Computed properties of Ca3SeC3 (Cmmm)

The starting structure is a calculated one from the Open Quantum Materials Database.

Method
Our DFT code relaxed the cell in HSE06, with our DFT code's soft PAW datasets, plane waves to 420 eV, Gaussian smearing of 0.02 eV. A copy was also relaxed with r2SCAN (our DFT code) and the machine-learned potential PET-MAD-S 1.6+D3(BJ).

Computing times, on virtual CPUs of a shared AMD EPYC server
Method | k-points | One run
HSE06 (our DFT code) | 5×5×5 | 46 s on 2 CPUs
HSE06 (VASP) | 3×3×3 | not given
r2SCAN (our DFT code) | 5×5×5 | 36 s on 1 CPU
MS1 (VASP) | 5×5×5 | not given
rSCAN (GPAW) | 5×5×5 | not given
DSH (VASP) | 3×3×3 | not given
PET-MAD-S 1.6+D3(BJ) | n/a | under 1 s on 1 CPU
One run is the wall time to compute the 7-atom cell from scratch, at fixed geometry with those k-points, plus any analysis of its bands, orbitals and charges, which differs between methods. One run of DSH (VASP) leaves out the run for its permittivity. Semilocal runs correct the energies, forces and stresses of HSE06 (VASP) for a coarse k-mesh, and a single run's time leaves them out.

The formation energy's elemental references include diamond-cubic C.

Structure
The crystal is orthorhombic (Cmmm). Its primitive cell in fractional coordinates:
a, b, c = 6.092, 6.092, 4.9 Å; α, β, γ = 90°, 90°, 125.8°
C 0 0 0.5
C 0.8782 0.1218 0.5
C 0.1218 0.8782 0.5
Ca 0 0 0
Ca 0.6575 0.3425 0.5
Ca 0.3425 0.6575 0.5
Se 0.5 0.5 0

Properties
Property | Method and value
Band gap (eV) | HSE06 gives 1.02, r2SCAN gives 0.55
Formation energy (eV/atom) | HSE06 gives −0.632, r2SCAN gives −0.781, PET-MAD-S 1.6+D3(BJ) gives −0.769
Volume per atom (Å³) | HSE06 gives 21.07, r2SCAN gives 21.04, PET-MAD-S 1.6+D3(BJ) gives 20.66
Bulk modulus (GPa) | PET-MAD-S 1.6+D3(BJ) gives 59
Harmonic-mean electron mass (m_e) | r2SCAN gives 0.413
Harmonic-mean hole mass (m_e) | r2SCAN gives 0.89

In HSE06 the gap is indirect. The hybrid DSH in the program VASP disagrees on the band gap, giving 1.50 eV.

Stability
At 0 K, HSE06 finds no imaginary vibration at the zone centre, though PET-MAD-S 1.6+D3(BJ) finds it unstable, with imaginary vibration in a supercell of 56 atoms (down to 31i cm⁻¹).